Computed properties of RbTe3 (C2/m)

This crystal was built from KSe3 (C2) by replacing Se by Te, then replacing K by Rb.

Method
The geometry is from PBEsol (GPAW, 500 eV cutoff) under symmetry constraints.

Computing times, on virtual CPUs of a shared AMD EPYC server
Method | k-points | One run
PBEsol (GPAW) | 5×5×4 | 3.9 min on 2 CPUs
r2SCAN (GPAW) | 5×5×4 | 12 min on 8 CPUs
OFR2 (VASP) | 5×5×4 | not given
HSE06 (VASP) | 3×3×3 | not given
One run is the wall time to compute the 8-atom cell from scratch, at fixed geometry with those k-points, plus any analysis of its bands, orbitals and charges, which differs between methods. Semilocal runs correct the energies, forces and stresses of HSE06 (VASP) for a coarse k-mesh, and a single run's time leaves them out.

A review of the runs doubts the formation energy from HSE06 (VASP), r2SCAN (GPAW) and OFR2 (VASP), as the result may owe much to the strain of another method's geometry.

Structure
The crystal is monoclinic (C2/m). Its primitive cell in extended XYZ format, in Å:
8
Lattice="8.5342 -2.8918 2.6294 8.5342 2.8918 2.6294 -0.8587 0 6.9169" pbc="T T T"
Rb 2.108 -0.014 2.515
Rb 14.101 -0.014 9.661
Te 10.849 -0.014 8.151
Te 5.361 -0.014 4.025
Te 9.718 -0.014 3.324
Te 6.492 -0.014 8.851
Te 2.923 -0.014 6.058
Te 13.287 -0.014 6.118

Properties
Formation energy (eV/atom): PBEsol gives −0.371
Volume per atom (Å³): PBEsol gives 44.31

It has no band gap in PBEsol. The machine-learned potential MACE-MPA-0 has no result, as it relaxes the parent to another structure.